Crystal record: Ni5Si (Pmmn)

The starting structure is a calculated one from the Alexandria database (agm005545949).

r2SCAN: meta-GGA DFT (our DFT code), gave the structure
HSE06: hybrid DFT (our DFT code), at the r2SCAN geometry
PBEsol: plane-wave DFT (our DFT code), relaxed for itself
MACE-MPA-0: machine-learned potential, relaxed for itself

Computing times, on virtual CPUs of a shared AMD EPYC server
Method | k-points | One run
r2SCAN (our DFT code) | 9×4×6 | 3.1 min on 1 CPU
r2SCAN (VASP) | 9×4×6 | not given
PBEsol (our DFT code) | 9×4×6 | 1.9 min on 1 CPU
MS-PBEl (VASP) | 9×4×6 | not given
r2SCAN+rVV10 (our DFT code) | 9×4×6 | 59 s on 2 CPUs
HSE06 (our DFT code) | 9×4×6 | 2.1 min on 12 CPUs
HSE03 (our DFT code) | 9×4×6 | 2.9 min on 12 CPUs
MACE-MPA-0 | n/a | under 1 s on 1 CPU
PBEsol+DMFT (w2dynamics) | 10×8×6 | not given
One run is the wall time to compute the 12-atom cell from scratch, at fixed geometry with those k-points, plus any analysis of its bands, orbitals and charges, which differs between methods. DMFT's k-points and times are for primitive cells, which can have fewer atoms, and one run covers its bands and all the iterations of its loop.

r2SCAN tends to overstate a metal's moments. HSE06 tends to make a metal's bands too wide and its moments too large, so a GGA is often nearer to measurement. The density of states is a broadened average over interpolated bands, and can be 20% or more from the value at the Fermi level itself. The spins were started parallel, and another order may lie lower.

Property | r2SCAN | HSE06 | PBEsol | MACE-MPA-0
Formation energy (eV/atom) | −0.252 | n/a | −0.327 | −0.274
Spin moment per atom (μB) | 0.28 | 0.48 | 0.04 | n/a
Volume per atom (Å³) | 10.44 | n/a | 10.35 | 10.79
Bulk modulus (GPa) | n/a | n/a | 239 | 206
Density of states within 0.4 eV of E_F (states/eV per atom) | 0.90 | 0.28 | 1.24 | n/a
Shear modulus (GPa) | n/a | n/a | 85 | 72

It has no band gap in r2SCAN, and the states at the Fermi level are mainly Ni d. It has none in HSE06 or HSE03 either. Dynamical mean-field theory (PBEsol+DMFT in w2dynamics; U = 8.5 eV and J = 0.93 eV on Ni d) describes the paramagnet at 600 K. Such results depend on U and J. The paramagnet is a Fermi liquid. It has a mass enhancement of 1.7 and no large unscreened d moment.

At 0 K, PBEsol finds no imaginary vibration at the zone centre.

The crystal is orthorhombic (Pmmn). Its primitive cell in fractional coordinates:
a, b, c = 3.485, 7.345, 4.895 Å; α, β, γ = 90°, 90°, 90°
Si 0.5 0.5 0.6234
Si 0 0 0.3766
Ni 0.5 0.5 0.1258
Ni 0 0 0.8742
Ni 0.5 0.8333 0.6256
Ni 0 0.6667 0.3744
Ni 0.5 0.1667 0.6256
Ni 0 0.3333 0.3744
Ni 0.5 0.8368 0.1284
Ni 0 0.6632 0.8716
Ni 0.5 0.1632 0.1284
Ni 0 0.3368 0.8716